Relaxed structures: UAs

One point defect at a time was put into UAs: As vacancy; U vacancy. The perfect cell has 32 atoms. In each cell the atoms and the lattice relaxed.

A neutral As vacancy in UAs (Pm-3m), 32-atom cell, spin-polarized, relaxed in PBEsol:
{"group": "Fm-3m", "cell": {"a": 13.794}, "sites": [["As", "4b", 0, 0, 0.5], ["As", "8c", 0.25, 0.25, 0.25], ["As", "24d", 0, 0.25, 0.25], ["As", "24e", 0, 0, 0.2409], ["U", "32f", 0.1231, 0.1231, 0.3769], ["U", "32f", 0.1296, 0.1296, 0.1296]]}

A neutral As vacancy in UAs (Pm-3m), 32-atom cell, spin-polarized, relaxed in r2SCAN:
{"group": "Fm-3m", "cell": {"a": 14.192}, "sites": [["As", "4b", 0, 0, 0.5], ["As", "8c", 0.25, 0.25, 0.25], ["As", "24d", 0, 0.25, 0.25], ["As", "24e", 0, 0, 0.2376], ["U", "32f", 0.124, 0.124, 0.376], ["U", "32f", 0.1293, 0.1293, 0.1293]]}

A neutral U vacancy in UAs (Pm-3m), 32-atom cell, spin-polarized, relaxed in PBEsol:
{"group": "Fm-3m", "cell": {"a": 13.736}, "sites": [["As", "32f", 0.1236, 0.1236, 0.3764], ["As", "32f", 0.1265, 0.1265, 0.1265], ["U", "4b", 0, 0, 0.5], ["U", "8c", 0.25, 0.25, 0.25], ["U", "24d", 0, 0.25, 0.25], ["U", "24e", 0, 0, 0.2358]]}

A neutral U vacancy in UAs (Pm-3m), 32-atom cell, spin-polarized, relaxed in r2SCAN:
{"group": "Fm-3m", "cell": {"a": 14.099}, "sites": [["As", "32f", 0.1239, 0.1239, 0.3761], ["As", "32f", 0.1271, 0.1271, 0.1271], ["U", "4b", 0, 0, 0.5], ["U", "8c", 0.25, 0.25, 0.25], ["U", "24d", 0, 0.25, 0.25], ["U", "24e", 0, 0, 0.2394]]}
